Magnetic moments of CoAu5Cu4 (Imma)

The starting structure is that of AuCu (Imma), with the Cu on one of its sites replaced by Co.

Method
VASP relaxed the atoms and the lattice in PBE, with PBE PAW potentials (Co, Cu, Au), a 520 eV cutoff, Gaussian smearing of 0.1 eV and 7×7×7 k-points along the computed cell's own vectors. The spins are collinear and spin–orbit coupling is left out, so no moment has an orbital part. An atom's moment is the part within a sphere round it, so the atoms' moments needn't add up to the cell's. In a test, such moments on V to Ni lay typically 0.2 to 0.4 μB from measured ordered moments. In a test, a search of spin orders like the one below ended with antiparallel spins for three in four known antiferromagnets, and with parallel ones for seven in eight ferromagnets.

Computing times, on virtual CPUs of a shared server
Method | k-points | Work | Runs | Total CPU time
PBE (VASP) | 7×7×7 | 1 cell of 20 atoms, relaxed | 7 | 31 h
A total includes any relaxation, mostly from another method's geometry, and further runs for band edges, spin states, other properties or references, whose cells and meshes can differ.

The PBE formation energy is against the pure elements, each relaxed by the same method, and has no fitted corrections. In a test on known compounds, such values lay typically 0.05 eV per atom from measured enthalpies, and over 0.18 in one case of ten.

Structure
The crystal is orthorhombic (Imma). Its 20-atom cell in JSON:
{"lattice_angstrom": [[-3.6971, 0.0, 0.0], [0.0, 4.0052, 0.0], [1.8485, -2.0026, -20.2375]], "species": ["Co", "Co", "Cu", "Cu", "Cu", "Cu", "Cu", "Cu", "Cu", "Cu", "Au", "Au", "Au", "Au", "Au", "Au", "Au", "Au", "Au", "Au"], "fractional": [[0.0748, 0.3248, 0.1496], [0.9252, 0.6752, 0.8504], [0.7737, 0.0237, 0.5474], [0.8761, 0.1261, 0.7522], [0.8251, 0.5751, 0.6501], [0.9742, 0.2242, 0.9485], [0.2263, 0.9763, 0.4526], [0.1239, 0.8739, 0.2478], [0.1749, 0.4249, 0.3499], [0.0258, 0.7758, 0.0515], [0.7239, 0.4739, 0.4478], [0.3255, 0.0755, 0.6511], [0.6247, 0.3747, 0.2494], [0.3753, 0.6253, 0.7506], [0.5249, 0.2749, 0.0498], [0.4751, 0.7251, 0.9502], [0.6745, 0.9245, 0.3489], [0.4252, 0.1752, 0.8504], [0.5748, 0.8248, 0.1496], [0.2761, 0.5261, 0.5522]]}

Spin moments in μB, in the same order of atoms:
PBE: 1.73 1.73 0.00 0.01 0.00 0.01 0.00 0.01 0.00 0.01 0.00 0.00 0.01 0.01 0.00 0.00 0.00 0.01 0.01 0.00

Results
Property | Method and value
Net spin moment of the 20-atom cell | PBE gives 3.53 μB
Formation energy | PBE gives 0.035 eV/atom
Volume | PBE gives 14.98 Å³ per atom

In PBE the state given has parallel spins, and no gap or one of under 0.1 eV. Its spins started with sizes of 2.5 μB on Co. The crystal was first relaxed from a start with parallel spins, and one other pattern of signs was then tried at that geometry. The first state is the one given. The other had antiparallel spins that cancel, and lay 77 meV per atom of Co above it. An order that wasn't tried may lie lower. The relaxation kept the symmetry of the atoms and their starting spins. Any distortions of under 0.02 Å were then averaged out.

As the formation energy is positive, the crystal is unstable against its elements in this method.